Relaxed structures: CdHg3Te4

In CdHg3Te4, every Cd atom was replaced by Mg or Zn. Each began in the structure of CdHg3Te4, and the atoms and the lattice relaxed within its symmetry.

CdHg3Te4 (R3m), relaxed in r2SCAN+D4 (our DFT code):
{"group": "R3m", "cell": {"a": 4.628, "c": 45.263}, "sites": [["Cd", "3a", 0, 0, 0.7501], ["Hg", "3a", 0, 0, 0.0001], ["Hg", "3a", 0, 0, 0.2501], ["Hg", "3a", 0, 0, 0.5], ["Te", "3a", 0, 0, 0.1875], ["Te", "3a", 0, 0, 0.4372], ["Te", "3a", 0, 0, 0.6876], ["Te", "3a", 0, 0, 0.9375]]}

CdHg3Te4 (R3m), relaxed in optB88-vdW (CP2K):
{"group": "R3m", "cell": {"a": 4.734, "c": 46.296}, "sites": [["Cd", "3a", 0, 0, 0.7501], ["Hg", "3a", 0, 0, 0.0003], ["Hg", "3a", 0, 0, 0.2501], ["Hg", "3a", 0, 0, 0.4997], ["Te", "3a", 0, 0, 0.1874], ["Te", "3a", 0, 0, 0.437], ["Te", "3a", 0, 0, 0.6878], ["Te", "3a", 0, 0, 0.9377]]}

MgHg3Te4 (R3m), relaxed in r2SCAN+D4 (our DFT code):
{"group": "R3m", "cell": {"a": 4.618, "c": 44.979}, "sites": [["Hg", "3a", 0, 0, 0.0007], ["Hg", "3a", 0, 0, 0.2502], ["Hg", "3a", 0, 0, 0.4992], ["Mg", "3a", 0, 0, 0.7507], ["Te", "3a", 0, 0, 0.1871], ["Te", "3a", 0, 0, 0.4359], ["Te", "3a", 0, 0, 0.6885], ["Te", "3a", 0, 0, 0.9378]]}

ZnHg3Te4 (R3m), relaxed in r2SCAN (our DFT code):
{"group": "R3m", "cell": {"a": 4.564, "c": 44.857}, "sites": [["Hg", "3a", 0, 0, 0.002], ["Hg", "3a", 0, 0, 0.2497], ["Hg", "3a", 0, 0, 0.4971], ["Te", "3a", 0, 0, 0.1867], ["Te", "3a", 0, 0, 0.4338], ["Te", "3a", 0, 0, 0.6913], ["Te", "3a", 0, 0, 0.9391], ["Zn", "3a", 0, 0, 0.7504]]}

ZnHg3Te4 (R3m), relaxed in r2SCAN+D4 (our DFT code):
{"group": "R3m", "cell": {"a": 4.543, "c": 44.676}, "sites": [["Hg", "3a", 0, 0, 0.503], ["Hg", "3a", 0, 0, 0.7504], ["Hg", "3a", 0, 0, 0.998], ["Te", "3a", 0, 0, 0.0609], ["Te", "3a", 0, 0, 0.3086], ["Te", "3a", 0, 0, 0.5662], ["Te", "3a", 0, 0, 0.8133], ["Zn", "3a", 0, 0, 0.2496]]}

ZnHg3Te4 (R3m), relaxed in optB88-vdW (CP2K):
{"group": "R3m", "cell": {"a": 4.65, "c": 45.7}, "sites": [["Hg", "3a", 0, 0, 0.5032], ["Hg", "3a", 0, 0, 0.7506], ["Hg", "3a", 0, 0, 0.9979], ["Te", "3a", 0, 0, 0.061], ["Te", "3a", 0, 0, 0.3083], ["Te", "3a", 0, 0, 0.5664], ["Te", "3a", 0, 0, 0.8136], ["Zn", "3a", 0, 0, 0.249]]}

ZnHg3Te4 (R3m), held on the lattice of CdHg3Te4, relaxed in r2SCAN (our DFT code):
{"group": "R3m", "cell": {"a": 4.648, "c": 45.463}, "sites": [["Hg", "3a", 0, 0, 0.0021], ["Hg", "3a", 0, 0, 0.2499], ["Hg", "3a", 0, 0, 0.4974], ["Te", "3a", 0, 0, 0.1866], ["Te", "3a", 0, 0, 0.4339], ["Te", "3a", 0, 0, 0.6911], ["Te", "3a", 0, 0, 0.939], ["Zn", "3a", 0, 0, 0.7501]]}

ZnHg3Te4 (R3m), held on the lattice of CdHg3Te4, relaxed in PBEsol (our DFT code):
{"group": "R3m", "cell": {"a": 4.603, "c": 45.011}, "sites": [["Hg", "3a", 0, 0, 0.0021], ["Hg", "3a", 0, 0, 0.2499], ["Hg", "3a", 0, 0, 0.4974], ["Te", "3a", 0, 0, 0.1866], ["Te", "3a", 0, 0, 0.434], ["Te", "3a", 0, 0, 0.691], ["Te", "3a", 0, 0, 0.9389], ["Zn", "3a", 0, 0, 0.7502]]}

ZnHg3Te4 (R3m), held on the lattice of CdHg3Te4, relaxed in r2SCAN+D4 (our DFT code):
{"group": "R3m", "cell": {"a": 4.628, "c": 45.264}, "sites": [["Hg", "3a", 0, 0, 0.0021], ["Hg", "3a", 0, 0, 0.2498], ["Hg", "3a", 0, 0, 0.4973], ["Te", "3a", 0, 0, 0.1866], ["Te", "3a", 0, 0, 0.4339], ["Te", "3a", 0, 0, 0.6911], ["Te", "3a", 0, 0, 0.939], ["Zn", "3a", 0, 0, 0.7502]]}

ZnHg3Te4 (R3m), held on the lattice of CdHg3Te4, relaxed in optB88-vdW (CP2K):
{"group": "R3m", "cell": {"a": 4.734, "c": 46.294}, "sites": [["Hg", "3a", 0, 0, 0.0022], ["Hg", "3a", 0, 0, 0.2497], ["Hg", "3a", 0, 0, 0.4971], ["Te", "3a", 0, 0, 0.1865], ["Te", "3a", 0, 0, 0.4337], ["Te", "3a", 0, 0, 0.6914], ["Te", "3a", 0, 0, 0.939], ["Zn", "3a", 0, 0, 0.7505]]}
